Relaxed structures: BeO

In BeO, one Be atom in 16 was replaced by B or Ga. All runs used one cell of 32 atoms, in which the atoms and the lattice relaxed.

B substituting for Be in BeO (P42/mnm), 1 in 16, relaxed in r2SCAN (VASP):
{"group": "Imm2", "cell": {"a": 6.593, "b": 10.754, "c": 6.552}, "sites": [["B", "2b", 0, 0.5, 0.6744], ["Be", "2a", 0, 0, 0.3231], ["Be", "2a", 0, 0, 0.6758], ["Be", "2b", 0, 0.5, 0.3218], ["Be", "4d", 0, 0.25, 0.6703], ["Be", "4d", 0, 0.2501, 0.3231], ["Be", "8e", 0.174, 0.127, 0.0011], ["Be", "8e", 0.1794, 0.3769, 0.0039], ["O", "4c", 0.1759, 0.5, 0.5204], ["O", "4c", 0.1855, 0, 0.4972], ["O", "4d", 0, 0.1256, 0.1865], ["O", "4d", 0, 0.1267, 0.8132], ["O", "4d", 0, 0.3756, 0.1838], ["O", "4d", 0, 0.3852, 0.8012], ["O", "8e", 0.1875, 0.2494, 0.4984]]}

B substituting for Be in BeO (P42/mnm), 1 in 16, relaxed in PBEsol (VASP):
{"group": "Imm2", "cell": {"a": 6.591, "b": 10.772, "c": 6.55}, "sites": [["B", "2b", 0, 0.5, 0.6745], ["Be", "2a", 0, 0, 0.3235], ["Be", "2a", 0, 0, 0.6756], ["Be", "2b", 0, 0.5, 0.3221], ["Be", "4d", 0, 0.2501, 0.6703], ["Be", "4d", 0, 0.2503, 0.3234], ["Be", "8e", 0.1739, 0.1267, 0.0009], ["Be", "8e", 0.1789, 0.3768, 0.0033], ["O", "4c", 0.1758, 0.5, 0.5208], ["O", "4c", 0.1853, 0, 0.4975], ["O", "4d", 0, 0.1255, 0.1867], ["O", "4d", 0, 0.1267, 0.8133], ["O", "4d", 0, 0.3756, 0.1835], ["O", "4d", 0, 0.3852, 0.8016], ["O", "8e", 0.1875, 0.2496, 0.4984]]}

Ga substituting for Be in BeO (P42/mnm), 1 in 16, spin-polarized, relaxed in r2SCAN (VASP):
{"group": "Imm2", "cell": {"a": 6.579, "b": 10.961, "c": 6.708}, "sites": [["Be", "2a", 0, 0, 0.3227], ["Be", "2a", 0, 0, 0.6715], ["Be", "2b", 0, 0.5, 0.3146], ["Be", "4d", 0, 0.2446, 0.6749], ["Be", "4d", 0, 0.2492, 0.3281], ["Be", "8e", 0.1707, 0.1258, 0.9908], ["Be", "8e", 0.1757, 0.3697, 0.0104], ["Ga", "2b", 0, 0.5, 0.6878], ["O", "4c", 0.1912, 0, 0.4989], ["O", "4c", 0.2033, 0.5, 0.4663], ["O", "4d", 0, 0.1226, 0.8055], ["O", "4d", 0, 0.1249, 0.1849], ["O", "4d", 0, 0.3491, 0.8391], ["O", "4d", 0, 0.3731, 0.1936], ["O", "8e", 0.1854, 0.252, 0.504]]}

Ga substituting for Be in BeO (P42/mnm), 1 in 16, spin-polarized, relaxed in PBEsol (VASP):
{"group": "Imm2", "cell": {"a": 6.582, "b": 10.966, "c": 6.711}, "sites": [["Be", "2a", 0, 0, 0.3229], ["Be", "2a", 0, 0, 0.6715], ["Be", "2b", 0, 0.5, 0.3154], ["Be", "4d", 0, 0.2451, 0.6741], ["Be", "4d", 0, 0.2492, 0.3283], ["Be", "8e", 0.1702, 0.1261, 0.9911], ["Be", "8e", 0.1758, 0.3702, 0.0111], ["Ga", "2b", 0, 0.5, 0.6871], ["O", "4c", 0.1907, 0, 0.4989], ["O", "4c", 0.2037, 0.5, 0.4656], ["O", "4d", 0, 0.123, 0.8056], ["O", "4d", 0, 0.125, 0.1846], ["O", "4d", 0, 0.35, 0.8391], ["O", "4d", 0, 0.3731, 0.1933], ["O", "8e", 0.1852, 0.2519, 0.5038]]}
